Relaxed structures: RbKAl2F8

In RbKAl2F8, one Al atom in 4 was replaced by Si, Ga or Ge. All runs used one cell of 24 atoms, in which the atoms and the lattice relaxed.

Si substituting for Al in RbKAl2F8 (Cmmm), 1 in 4, relaxed in PBEsol:
24
Lattice="0.0017 7.2977 0 -7.3 -0.0017 0 3.6491 -3.648 6.304" pbc="T T T"
F -3.658 1.505 0
Al -5.475 1.823 0
Al -1.825 1.824 0
F -7.291 2.142 0
F -5.121 3.719 0
F -2.147 3.657 0
F -7.227 5.121 0
Si -5.474 5.472 0
Al -1.824 5.473 0
F -3.72 5.823 0
F -5.826 7.225 0
F -1.501 7.289 0
F -5.474 5.472 1.708
F -5.475 1.823 1.767
F -1.825 1.824 1.783
F -1.824 5.473 1.767
K -3.65 -0.001 3.152
Rb 0 0 3.152
Rb -3.649 3.648 3.152
K 0.001 3.649 3.152
F -1.825 -1.825 4.537
F 1.825 -1.824 4.521
F 1.825 1.825 4.537
F -1.825 1.824 4.596

Ga substituting for Al in RbKAl2F8 (Cmmm), 1 in 4, relaxed in PBEsol:
24
Lattice="-0.0035 7.2615 0 -7.2625 0.0035 0 3.633 -3.6325 6.2526" pbc="T T T"
F -5.87 0.049 0
F -1.437 0.002 0
F -3.632 1.438 0
Al -5.448 1.818 0
Al -1.817 1.816 0
F -0.001 2.195 0
F -5.026 3.587 0
F -2.196 3.631 0
F -0.049 5.023 0
Ga -5.45 5.449 0
Al -1.818 5.447 0
F -3.587 5.871 0
F -5.448 1.818 1.775
F -1.817 1.816 1.767
F -5.45 5.449 1.845
F -1.818 5.447 1.774
K -3.631 0.002 3.126
Rb 0 0 3.126
Rb -3.633 3.632 3.126
K -0.002 3.631 3.126
F -1.817 1.816 4.407
F -1.815 -1.814 4.478
F 1.817 -1.816 4.485
F 1.815 1.814 4.478

Ge substituting for Al in RbKAl2F8 (Cmmm), 1 in 4, spin-polarized, relaxed in PBEsol:
24
Lattice="-0.0107 7.3398 0 -7.3428 0.0107 0 3.6767 -3.6753 6.2838" pbc="T T T"
F -1.44 0.004 0
F -5.993 0.1 0
F -3.674 1.444 0
Al -5.51 1.843 0
Al -1.838 1.838 0
F -0.003 2.232 0
F -5.027 3.586 0
F -2.237 3.671 0
F -0.1 5.023 0
Ge -5.515 5.513 0
Al -1.844 5.508 0
F -3.587 5.992 0
F -5.51 1.843 1.777
F -1.838 1.838 1.76
F -1.844 5.508 1.777
F -5.515 5.513 1.932
K -3.671 0.005 3.142
Rb 0 0 3.142
Rb -3.677 3.675 3.142
K -0.005 3.67 3.142
F -1.838 1.838 4.352
F -1.833 -1.832 4.507
F 1.838 -1.838 4.524
F 1.833 1.832 4.507
